Magnetic moments of Nb4Ni4Si7 (I4/mmm)

The starting structure is Materials Project mp-1193423.

VASP relaxed the atoms and the lattice in PBE, with PBE PAW potentials (Si, Ni_pv, Nb_pv), a 520 eV cutoff, Gaussian smearing of 0.1 eV and 6×6×6 k-points along the computed cell's own vectors. The spins are collinear and spin–orbit coupling is left out, so no moment has an orbital part. An atom's moment is the part within a sphere round it, so the atoms' moments needn't add up to the cell's.

Computing times, on virtual CPUs of a shared Intel Xeon server
Method | k-points | Work | Runs | Total CPU time
PBE (VASP) | 6×6×6 | 1 cell of 30 atoms, relaxed | 4 | 14 h
A total includes any relaxation, mostly from another method's geometry, and further runs for band edges, spin states, other properties or references, whose cells and meshes can differ.

The PBE formation energy is against the pure elements, each relaxed by the same method, and has no fitted corrections. In a test on known compounds, such values lay typically 0.05 eV per atom from measured enthalpies, and over 0.18 in one case of ten. It doesn't show whether the crystal is stable against other compounds.

The crystal is tetragonal, I4/mmm (No. 139), with a = 12.639 Å, c = 5.019 Å. These and the sites are of the conventional cell, and the computed one has 30 atoms.

Element | Site | Position | Spin moment in PBE (μB)
Si | 8j | 0.0930, 1/2, 0 | 0.00
Si | 4e | 0, 0, 0.2497 | 0.00
Si | 8h | 0.2923, 0.2923, 0 | 0.00
Si | 8i | 0, 0.2911, 0 | 0.00
Ni | 16k | 0.1480, 0.3520, 1/4 | 0.00
Nb | 8h | 0.1348, 0.1348, 0 | 0.00
Nb | 8j | 0, 0.1911, 1/2 | 0.00

Net spin moment of the 30-atom cell: PBE gives 0.00 μB
Formation energy: PBE gives −0.637 eV/atom
Volume: PBE gives 13.36 Å³ per atom

In PBE the state given has no atom with a moment of 0.1 μB or more, and no gap or one of under 0.1 eV. Its spins started with sizes of 1.5 μB on Ni. The crystal was first relaxed from a start with parallel spins, and two other patterns of signs were then tried at that geometry. Both ended with much the same moments as the first. An order that wasn't tried may lie lower. The relaxation kept the symmetry of the atoms and their starting spins. Any distortions of under 0.02 Å were then averaged out.